Relaxed structures: KLaHf2O6

In KLaHf2O6, every La atom was replaced by Sc or Bi. Each began in the structure of KLaHf2O6, and the atoms and the lattice relaxed within its symmetry.

KLaHf2O6 (I-42m), relaxed in r2SCAN (our DFT code):
{"group": "I-42m", "cell": {"a": 5.718, "c": 8.339}, "sites": [["Hf", "4d", 0, 0.5, 0.25], ["K", "2a", 0, 0, 0], ["La", "2b", 0, 0, 0.5], ["O", "4c", 0, 0.5, 0], ["O", "8i", 0.1931, 0.1931, 0.7279]]}

KLaHf2O6 (I-42m), relaxed in LAK (VASP):
{"group": "I-42m", "cell": {"a": 5.743, "c": 8.348}, "sites": [["Hf", "4d", 0, 0.5, 0.25], ["K", "2a", 0, 0, 0], ["La", "2b", 0, 0, 0.5], ["O", "4c", 0, 0.5, 0], ["O", "8i", 0.1952, 0.1952, 0.729]]}

KScHf2O6 (I-42m), unstable to distortion according to a learned potential, relaxed in r2SCAN (our DFT code):
{"group": "I-42m", "cell": {"a": 5.542, "c": 8.223}, "sites": [["Hf", "4d", 0, 0.5, 0.25], ["K", "2a", 0, 0, 0], ["O", "4c", 0, 0.5, 0], ["O", "8i", 0.1706, 0.1706, 0.7041], ["Sc", "2b", 0, 0, 0.5]]}

KScHf2O6 (I-42m), unstable to distortion according to a learned potential, relaxed in LAK (VASP):
{"group": "I-42m", "cell": {"a": 5.57, "c": 8.228}, "sites": [["Hf", "4d", 0, 0.5, 0.25], ["K", "2a", 0, 0, 0], ["O", "4c", 0, 0.5, 0], ["O", "8i", 0.1719, 0.1719, 0.7056], ["Sc", "2b", 0, 0, 0.5]]}

KBiHf2O6 (I-42m), unstable to distortion according to a learned potential, relaxed in r2SCAN (our DFT code):
{"group": "I-42m", "cell": {"a": 5.693, "c": 8.33}, "sites": [["Bi", "2b", 0, 0, 0.5], ["Hf", "4d", 0, 0.5, 0.25], ["K", "2a", 0, 0, 0], ["O", "4c", 0, 0.5, 0], ["O", "8i", 0.1881, 0.1881, 0.7234]]}

KBiHf2O6 (I-42m), unstable to distortion according to a learned potential, relaxed in PBEsol (our DFT code):
{"group": "I-42m", "cell": {"a": 5.672, "c": 8.32}, "sites": [["Bi", "2b", 0, 0, 0.5], ["Hf", "4d", 0, 0.5, 0.25], ["K", "2a", 0, 0, 0], ["O", "4c", 0, 0.5, 0], ["O", "8i", 0.1876, 0.1876, 0.7233]]}

KBiHf2O6 (I-42m), unstable to distortion according to a learned potential, relaxed in LAK (VASP):
{"group": "I-42m", "cell": {"a": 5.726, "c": 8.341}, "sites": [["Bi", "2b", 0, 0, 0.5], ["Hf", "4d", 0, 0.5, 0.25], ["K", "2a", 0, 0, 0], ["O", "4c", 0, 0.5, 0], ["O", "8i", 0.1909, 0.1909, 0.7255]]}
